Relaxed structures: HfSiO4

Films of HfSiO4 with (110) faces were cut to different thicknesses. Each has the bulk's composition, and bare surfaces. Indices refer to the conventional cell of the ordered crystal (F-43m). The in-plane lattice was held at the bulk's, and all atoms relaxed.

HfSiO4 (F-43m), relaxed in PBE (Quantum ESPRESSO):
{"group": "F-43m", "cell": {"a": 8.263}, "sites": [["Hf", "4d", 0.25, 0.25, 0.75], ["O", "16e", 0.1141, 0.1141, 0.6141], ["Si", "4b", 0, 0, 0.5]]}

The (110) surface of HfSiO4 (F-43m), 5.8 Å film, relaxed in PBE (Quantum ESPRESSO):
12
Lattice="8.2632 0 0 0 5.843 0 0 0 18.5822" pbc="T T F"
O 6.768 2.921 8.082
O 0.92 1.607 8.177
O 0.92 4.236 8.177
O 3.861 0 8.323
Si 0.084 2.921 8.619
Hf 1.908 0 8.668
Hf 6.039 2.921 9.914
Si 4.216 0 9.963
O 7.992 2.921 10.26
O 5.052 1.315 10.405
O 5.052 4.528 10.405
O 2.636 0 10.5

The (110) surface of HfSiO4 (F-43m), 8.7 Å film, relaxed in PBE (Quantum ESPRESSO):
18
Lattice="8.2632 0 0 0 5.843 0 0 0 21.497" pbc="T T F"
O 7.451 2.921 6.396
Si 8.174 2.921 7.765
Hf 1.972 0 7.926
O 0.975 1.59 7.98
O 0.975 4.253 7.98
O 7.317 2.921 9.178
O 3.189 0 9.405
Si 4.15 0 10.749
O 5.052 1.338 10.749
Hf 6.207 2.921 10.749
O 5.052 4.505 10.749
O 3.189 0 12.092
O 7.317 2.921 12.319
O 0.975 1.59 13.517
O 0.975 4.253 13.517
Hf 1.972 0 13.571
Si 8.174 2.921 13.732
O 7.451 2.921 15.101

The (110) surface of HfSiO4 (F-43m), 11.7 Å film, relaxed in PBE (Quantum ESPRESSO):
24
Lattice="8.2632 0 0 0 5.843 0 0 0 24.4119" pbc="T T F"
O 7.283 2.921 6.685
Hf 1.984 0 7.875
O 0.993 1.591 8.036
Si 8.177 2.921 7.951
O 0.993 4.252 8.036
O 3.368 0 9.188
O 7.487 2.921 9.461
Si 4.135 0 10.661
O 5.056 1.334 10.76
O 5.056 4.509 10.76
Hf 6.186 2.921 10.875
O 2.991 0 11.818
O 7.123 2.921 12.594
Hf 2.054 0 13.537
O 0.925 1.587 13.652
O 0.925 4.256 13.652
Si 0.003 2.921 13.751
O 3.356 0 14.951
O 7.5 2.921 15.224
O 5.125 1.33 16.376
O 5.125 4.513 16.376
Si 4.046 0 16.461
Hf 6.116 2.921 16.537
O 3.152 0 17.727
